Relaxed structures: In5AlN6

In In5AlN6, one In atom in 15 (site 4 of 5) was replaced by Sn or Hg. All runs used one cell of 36 atoms, in which the atoms and the lattice relaxed.

In5AlN6 (Cm), relaxed in PBEsol (VASP):
{"group": "Cm", "cell": {"a": 12.745, "b": 3.455, "c": 8.213, "beta": 104.85}, "sites": [["Al", "2a", 0.0526, 0, 0.6098], ["In", "2a", 0.1104, 0, 0.2286], ["In", "2a", 0.2192, 0.5, 0.9387], ["In", "2a", 0.2743, 0.5, 0.5602], ["In", "2a", 0.3928, 0, 0.2845], ["In", "2a", 0.4478, 0, 0.8803], ["N", "2a", 0.0956, 0.5, 0.073], ["N", "2a", 0.1327, 0.5, 0.6698], ["N", "2a", 0.2635, 0, 0.4063], ["N", "2a", 0.3213, 0, 0.013], ["N", "2a", 0.4383, 0.5, 0.7225], ["N", "2a", 0.4916, 0.5, 0.3733]]}

Sn substituting for In (site 4 of 5) in In5AlN6 (Cm), 1 in 15, relaxed in PBEsol (VASP):
36
Lattice="2.1212 0 -7.9495 -6.3893 -5.1875 0.0118 -6.3893 5.1875 0.0118" pbc="T T T"
Sn -0.811 -1.729 -7.457
In -0.796 1.744 -7.455
In -7.185 -0.015 -7.443
In -3.855 -3.454 -6.978
In -3.855 -0.004 -6.978
In -3.846 3.458 -6.976
N -4.082 -1.729 -5.731
N -10.464 0.002 -5.721
N -4.074 1.727 -5.732
N -6.684 3.458 -5.37
N -6.66 -3.454 -5.308
N -6.66 -0.004 -5.308
Al 0.626 0.026 -4.852
Al -5.772 -1.729 -4.833
Al -5.763 1.703 -4.84
In -2.311 1.73 -4.451
In -2.341 -1.729 -4.44
In -8.7 -0.001 -4.439
N -8.888 -1.729 -3.217
N -2.507 0.001 -3.223
N -8.896 1.728 -3.212
N -5.489 -1.729 -2.956
N -5.503 1.739 -2.958
N -11.893 -0.01 -2.946
In -4.417 -3.46 -2.266
In -4.417 0.002 -2.266
In -4.401 3.458 -2.265
In -7.308 -1.729 -1.806
In -0.929 0.006 -1.816
In -7.318 1.723 -1.804
N -7.446 -3.459 -0.565
N -7.446 0.001 -0.565
N -7.516 3.458 -0.531
N -10.481 -1.729 -0.088
N -4.042 -0.045 -0.073
N -10.431 1.774 -0.061

Hg substituting for In (site 4 of 5) in In5AlN6 (Cm), 1 in 15, spin-polarized, relaxed in PBEsol (VASP):
36
Lattice="2.0925 0 -7.9796 -6.3894 -5.1633 -0.0113 -6.3894 5.1633 -0.0113" pbc="T T T"
In -7.224 0.018 -7.497
In -0.835 1.703 -7.486
Hg -0.819 -1.721 -7.447
In -3.894 -3.442 -7.041
In -3.894 0 -7.041
In -3.879 3.442 -7.034
N -4.093 -1.721 -5.772
N -10.473 0.001 -5.782
N -4.084 1.72 -5.771
N -6.688 -3.444 -5.361
N -6.688 0.002 -5.361
N -6.643 3.442 -5.233
Al -5.793 -1.721 -4.88
Al 0.61 -0.005 -4.857
Al -5.78 1.726 -4.869
In -2.316 -1.721 -4.501
In -8.728 -0.002 -4.489
In -2.339 1.723 -4.478
N -8.919 -1.721 -3.25
N -2.514 -0.005 -3.252
N -8.903 1.726 -3.263
N -5.514 -1.721 -2.998
N -11.878 0.014 -3.004
N -5.489 1.708 -2.993
In -4.418 -3.433 -2.286
In -4.418 -0.009 -2.286
In -4.442 3.442 -2.259
In -7.318 1.715 -1.856
In -7.335 -1.721 -1.843
In -0.929 0.006 -1.845
N -7.47 -3.443 -0.596
N -7.47 0.001 -0.596
N -7.351 3.442 -0.647
N -4.145 0.07 -0.156
N -10.535 1.651 -0.167
N -10.454 -1.721 -0.115
